Computed properties of TlIn3Cu2Cl4Br4 (Amm2)

This crystal was modelled from Tl2CuCl2Br2 (I4/mmm) by replacing 75% of the Tl by In in an ordered pattern.

The geometry is from PBEsol (GPAW, 550 eV cutoff) under symmetry constraints. Values from the machine-learned potential PET-OMAD-S follow a separate relaxation.

Computing times, on virtual CPUs of a shared Intel Xeon server
Method | k-points | One run
PBEsol (GPAW) | 5×5×5 | 2.8 min on 6 CPUs
r2SCAN (VASP) | 5×5×5 | not given
OFR2 (VASP) | 5×5×5 | not given
PET-OMAD-S | n/a | under 1 s on 1 CPU
PBEsol+DMFT (w2dynamics) | 6×6×6 | not given
One run is the wall time to compute the 14-atom cell from scratch, at fixed geometry with those k-points, plus any analysis of its bands, orbitals and charges, which differs between methods. DMFT's k-points and times are for primitive cells, which can have fewer atoms, and one run covers its bands and all the iterations of its loop.

A machine-learned potential finds that this structure, once disturbed, distorts and gains at least 5 meV per atom. The formation energy's elemental references include the Br2 molecule. The density of states is a broadened average over interpolated bands, and can be 20% or more from the value at the Fermi level itself.

The crystal is orthorhombic (Amm2). Its primitive cell in POSCAR format:
TlIn3Cu2Cl4Br4
1.0
-6.623 0 0
0 0 6.6263
3.3115 7.973 0
Cl Cu Br In Tl
4 2 4 3 1
Direct
0.2477 0.748 0.9982
0.7505 0.252 0.9982
0.7505 0.748 0.9982
0.2477 0.252 0.9982
0.0011 0 0.0023
0.5009 0.5 0.0018
0.669 0.5 0.338
0.1694 0 0.3387
0.332 0.5 0.664
0.8354 0 0.6709
0.8593 0.5 0.7187
0.3594 0 0.7187
0.1389 0.5 0.2778
0.6381 0 0.2762

At 0 K, PET-OMAD-S finds no imaginary vibration in a supercell of 56 atoms.

Property | PBEsol | PET-OMAD-S
Formation energy (eV/atom) | −0.696 | −0.684
Volume per atom (Å³) | 24.99 | 25.11
Bulk modulus (GPa) | n/a | 33
Density of states within 0.4 eV of E_F (states/eV per atom) | 0.45 | n/a

It has no band gap in PBEsol. Dynamical mean-field theory (PBEsol+DMFT in w2dynamics; U = 9.4 eV and J = 0.98 eV on Cu d; a static U of 3 eV on Br p and 4 eV on Cl p) describes the paramagnet at 600 K. Such results depend on U and J, and some true Mott insulators stay metals. The paramagnet is a Fermi liquid. It has a mass enhancement of 1.0 and no large unscreened d moment.